Crystal record: InAl3As3Sb (Ima2)

InAl3As3Sb was derived from GaAl3As3Sb (R3m; itself made from AlAs by substitution) by rearranging the As and Sb atoms into a pattern of space group Ima2, then replacing Ga by In.

Method
VASP relaxed the cell in PBEsol, with PBE PAW potentials (Al, As, In_d, Sb), a 520 eV cutoff, Gaussian smearing of 0.02 eV. That geometry also served for the hybrid HSE06+D3(BJ) (VASP). A copy was also relaxed with the machine-learned potential SevenNet-0.

Computing times, on virtual CPUs of a shared server
Method | k-points | One run
PBEsol (VASP) | 4×4×4 | 2.1 min on 4 CPUs
LAK (VASP) | 4×4×4 | 3.6 min on 8 CPUs
HSE06+D3(BJ) (VASP) | 2×2×2 | 4.2 min on 8 CPUs
SevenNet-0 | n/a | under 1 s on 1 CPU
One run is the wall time to compute the 16-atom cell from scratch, at fixed geometry with those k-points, plus any analysis of its bands, orbitals and charges, which differs between methods.

Structure
The crystal is orthorhombic (Ima2). Its primitive cell in POSCAR format:
InAl3As3Sb
1.0
4.1719 -2.4084 6.8117
-4.171 -2.4052 6.803
-0.0002 -4.8201 -6.8097
Al In As Sb
6 2 6 2
Direct
0.4889 0.0099 0.5111
0.9889 0.5307 0.0111
0.4931 0.5161 0.0069
0.0053 0.004 0.4947
0.9931 0.5161 0.5069
0.5053 0.004 0.9947
0.4907 0.5272 0.5093
0.9907 0.0099 0.0093
0.1242 0.1461 0.3948
0.6242 0.643 0.8948
0.6052 0.1461 0.8758
0.1052 0.643 0.3758
0.1243 0.6248 0.8757
0.6243 0.645 0.3757
0.6237 0.1254 0.3763
0.1237 0.1457 0.8763

Properties
Property | PBEsol | HSE06+D3(BJ) | SevenNet-0
Band gap (eV) | 0.57 | 1.38 | n/a
Formation energy (eV/atom) | −0.271 | n/a | −0.347
Volume per atom (Å³) | 25.66 | n/a | 26.49
Bulk modulus (GPa) | n/a | n/a | 55

In PBEsol the gap is direct; the valence edge is mainly Sb p and As p; the conduction edge is mainly As s and Al s. The tight-binding model GFN1-xTB has no result, as it failed a test of convergence.

Stability
At 0 K, local-orbital PBE+D3(BJ) in the program CP2K finds no imaginary vibration at the zone centre.